Computed properties of Cu2ClBr (Amm2)

Cu2ClBr was derived from In2ClBr (Amm2; itself made from InBr by substitution) by replacing In by Cu.

Method
Structure relaxed by PBEsol in the program VASP. Relaxed separately: the machine-learned potential PET-MAD-S 1.6.

Computing times, on virtual CPUs of a shared server
Method | k-points | One run
PBEsol (VASP) | 9×10×10 | 2.7 min on 1 CPU
PET-MAD-S 1.6 | n/a | under 1 s on 1 CPU
One run is the wall time to compute the 4-atom cell from scratch, at fixed geometry with those k-points, plus any analysis of its bands, orbitals and charges, which differs between methods.

A machine-learned potential finds that this structure, once disturbed, distorts and gains at least 169 meV per atom. The formation energy's elemental references include the Br2 molecule.

Properties
Method | Formation energy (eV/atom) | Volume per atom (Å³)
PBEsol | −0.215 | 17.07
PET-MAD-S 1.6 | −0.319 | 17.81

It has no band gap in PBEsol.

Stability
At 0 K, PET-MAD-S 1.6 finds it unstable, with imaginary vibration at the zone centre (down to 36i cm⁻¹).

Structure
The crystal is orthorhombic (Amm2). Its primitive cell in POSCAR format:
Cu2ClBr
1.0
3.4569 0 0
0 1.7518 5.6377
0 -1.7518 5.6377
Cl Br Cu
1 1 2
Direct
0 0.1042 0.1042
0.5 0.8414 0.8414
0 0.4355 0.4355
0.5 0.6189 0.6189